Tetragonal Ca3AgSn2 from first principles

Ca3AgSn2 was derived from Ca3AuSn2 (P4/mmm) by replacing Au by Ag.

How was it computed?
The geometry is from r2SCAN (500 eV cutoff) under symmetry constraints. Values from the hybrid HSE06 follow a separate relaxation.

Computing times, on virtual CPUs of a shared AMD EPYC server
Method | k-points | One run
r2SCAN | 11×11×3 | 52 s on 1 CPU
r2SCAN+SOC | 11×11×3 | 54 s on 2 CPUs
HSE06 | 9×9×3 | 30 s on 6 CPUs
One run is the wall time to compute the 6-atom cell from scratch, at fixed geometry with those k-points, plus any analysis of its bands, orbitals and charges, which differs between methods.

The plasma energy is the unscreened one, from the bands' slopes on the Fermi surface, which was sampled on a fine grid of its own, and not on the k-mesh. It is not the plasmon's energy, which is shifted by transitions between bands. Among metals that have been measured, Drude fits to optical data mostly come within 10% of such values for simple and noble metals. They are up to about 40% lower for transition metals and their compounds, and lower still for strongly correlated ones. The mean over directions is a root mean square, and can be far from the value in any one direction: here the values in the basal plane and along c differ by a factor of up to 2.4. The product ρλ of resistivity and mean free path follows from the Fermi surface alone, which was sampled on a fine grid of its own, and not on the k-mesh. It assumes one mean free path λ for all electrons, and gives neither ρ nor λ by itself. The smaller it is, the less resistivity a thin film's or wire's surfaces add. As a guide to real films it is rough: among metals that have been measured, fits to resistivity against thickness match it for some, and are larger for most, at times tenfold. The mean over directions is a harmonic one, and can be far from the value in any one direction: here the values in the basal plane and along c differ by a factor of up to 3.5. HSE06 tends to make a metal's bands too wide and its moments too large, so a GGA is often nearer to measurement.

Where are the atoms?
data_Ca3AgSn2
_symmetry_space_group_name_H-M 'P4/mmm'
_symmetry_Int_Tables_number 123
_cell_length_a 3.625
_cell_length_b 3.625
_cell_length_c 12.342
_cell_angle_alpha 90
_cell_angle_beta 90
_cell_angle_gamma 90
loop_
_atom_site_label
_atom_site_fract_x
_atom_site_fract_y
_atom_site_fract_z
Ca1 0 0 0
Ca2 0 0 0.3448
Sn1 0.5 0.5 0.1768
Ag1 0.5 0.5 0.5

What does the calculation predict?
Property | r2SCAN | HSE06
Formation energy (eV/atom) | −0.556 | −0.516
Volume per atom (Å³) | 27.02 | 27.44
Drude plasma energy (mean over directions), in eV | 5.19 | n/a
Resistivity times mean free path, ρλ (mean over directions), in 10⁻¹⁶ Ω m² | 16.1 | n/a

It has no band gap in r2SCAN. It has none in HSE06 either.

What is known of its stability?
At 0 K, PBEsol in a DFT program finds an imaginary vibration in a supercell of 192 atoms, which may only come from too few k-points, though HSE06 finds no imaginary vibration at the zone centre.